Relaxed structures: GeSi3

In GeSi3, every Ge atom was replaced by C or Sn. Each began in the structure of GeSi3, and the atoms and the lattice relaxed within its symmetry.

GeSi3 (R3m), relaxed in SCAN (VASP):
{"group": "R3m", "cell": {"a": 3.879, "c": 18.999}, "sites": [["Ge", "3a", 0, 0, 0.75], ["Si", "3a", 0, 0, 0.1267], ["Si", "3a", 0, 0, 0.25], ["Si", "3a", 0, 0, 0.6233]]}

GeSi3 (R3m), relaxed in LDA (CP2K):
{"group": "R3m", "cell": {"a": 3.843, "c": 18.821}, "sites": [["Ge", "3a", 0, 0, 0.2499], ["Si", "3a", 0, 0, 0.3762], ["Si", "3a", 0, 0, 0.75], ["Si", "3a", 0, 0, 0.8738]]}

CSi3 (R3m), relaxed in PBEsol (Quantum ESPRESSO):
{"group": "R3m", "cell": {"a": 3.357, "c": 17.73}, "sites": [["C", "3a", 0, 0, 0.7494], ["Si", "3a", 0, 0, 0.1134], ["Si", "3a", 0, 0, 0.2454], ["Si", "3a", 0, 0, 0.6417]]}

CSi3 (R3m), relaxed in SCAN (VASP):
{"group": "R3m", "cell": {"a": 3.392, "c": 17.574}, "sites": [["C", "3a", 0, 0, 0.2511], ["Si", "3a", 0, 0, 0.3596], ["Si", "3a", 0, 0, 0.7534], ["Si", "3a", 0, 0, 0.8859]]}

CSi3 (R3m), relaxed in LDA (CP2K):
{"group": "R3m", "cell": {"a": 3.339, "c": 17.537}, "sites": [["C", "3a", 0, 0, 0.2508], ["Si", "3a", 0, 0, 0.3587], ["Si", "3a", 0, 0, 0.7541], ["Si", "3a", 0, 0, 0.8864]]}

SnSi3 (R3m), relaxed in SCAN (VASP):
{"group": "R3m", "cell": {"a": 4.037, "c": 19.903}, "sites": [["Si", "3a", 0, 0, 0.3814], ["Si", "3a", 0, 0, 0.7503], ["Si", "3a", 0, 0, 0.8677], ["Sn", "3a", 0, 0, 0.2505]]}

SnSi3 (R3m), relaxed in LDA (CP2K):
{"group": "R3m", "cell": {"a": 3.994, "c": 19.628}, "sites": [["Si", "3a", 0, 0, 0.1313], ["Si", "3a", 0, 0, 0.2498], ["Si", "3a", 0, 0, 0.6192], ["Sn", "3a", 0, 0, 0.7497]]}

SnSi3 (R3m), held on the lattice of GeSi3, relaxed in SCAN (VASP):
{"group": "R3m", "cell": {"a": 3.879, "c": 18.996}, "sites": [["Si", "3a", 0, 0, 0.1327], ["Si", "3a", 0, 0, 0.251], ["Si", "3a", 0, 0, 0.6178], ["Sn", "3a", 0, 0, 0.7486]]}

SnSi3 (R3m), held on the lattice of GeSi3, relaxed in LDA (CP2K):
{"group": "R3m", "cell": {"a": 3.844, "c": 18.817}, "sites": [["Si", "3a", 0, 0, 0.1318], ["Si", "3a", 0, 0, 0.2509], ["Si", "3a", 0, 0, 0.6184], ["Sn", "3a", 0, 0, 0.7489]]}
